Monoclinic PtNiTe4 from first principles

PtNiTe4 was built from PtNiS4 (P2/m) by replacing S by Te.

How was it computed?
r2SCAN+D3(BJ): meta-GGA DFT (our DFT code), gave the structure
HSE06+D3(BJ): hybrid DFT (our DFT code), relaxed for itself
rVV10: plane-wave DFT (our DFT code), relaxed for itself

Computing times, on virtual CPUs of a shared AMD EPYC server
Method | k-points | One run
r2SCAN+D3(BJ) (our DFT code) | 6×10×7 | 2 min on 1 CPU
r2SCAN+D3(BJ) (VASP) | 6×10×7 | not given
rVV10 (our DFT code) | 6×10×7 | 78 s on 1 CPU
OFR2 (VASP) | 6×10×7 | not given
r2SCAN+rVV10 (VASP) | 6×10×7 | not given
M06-SX (VASP) | 3×6×4 | not given
HSE06+D3(BJ) (our DFT code) | 5×8×6 | 74 s on 4 CPUs
PBEsol+DMFT (w2dynamics) | 10×6×6 | not given
One run is the wall time to compute the 6-atom cell from scratch, at fixed geometry with those k-points, plus any analysis of its bands, orbitals and charges, which differs between methods. DMFT's k-points and times are for primitive cells, which can have fewer atoms, and one run covers its bands and all the iterations of its loop.

The properties listed below are for a state with no moment on Ni. HSE06+D3(BJ) (our DFT code): In tests on layered crystals, this functional made a layer's own lattice about 1% too small, and put the layers about 3% too close. HSE06+D3(BJ) tends to make a metal's bands too wide and its moments too large, so a GGA is often nearer to measurement. The density of states is a broadened average over interpolated bands, and can be 20% or more from the value at the Fermi level itself.

Where are the atoms?
Monoclinic, P2/m (No. 10), with a = 5.264 Å, b = 3.944 Å, c = 6.841 Å, β = 90.3°
Te 2m (0.261, 0, 0.326), 2n (0.753, 1/2, 0.156)
Ni 1a (0, 0, 0)
Pt 1f (0, 1/2, 1/2)

What does the calculation predict?
Property | r2SCAN+D3(BJ) | HSE06+D3(BJ) | rVV10
Formation energy (eV/atom) | −0.327 | −0.416 | −0.254
Volume per atom (Å³) | 23.67 | 22.06 | 25.35
Bulk modulus (GPa) | n/a | n/a | 53
Density of states at E_F (states/eV per atom) | 0.47 | 0.39 | 0.53
Shear modulus (GPa) | n/a | n/a | 27
Highest phonon at Γ (cm⁻¹) | 216 | 239 | 194

It has no band gap in r2SCAN+D3(BJ), and the states at the Fermi level are mainly Te p and Ni d. It has none in HSE06+D3(BJ) either. Dynamical mean-field theory (PBEsol+DMFT in w2dynamics; U = 8.9 eV and J = 0.93 eV on Ni d; a static U of 2 eV on Te p) describes the paramagnet at 600 K. Such results depend on U and J, and some true Mott insulators stay metals. The paramagnet is a Fermi liquid. It has a mass enhancement of 1.0 and no large unscreened d moment.

What is known of its stability?
At 0 K, r2SCAN+D3(BJ) finds no imaginary vibration at the zone centre.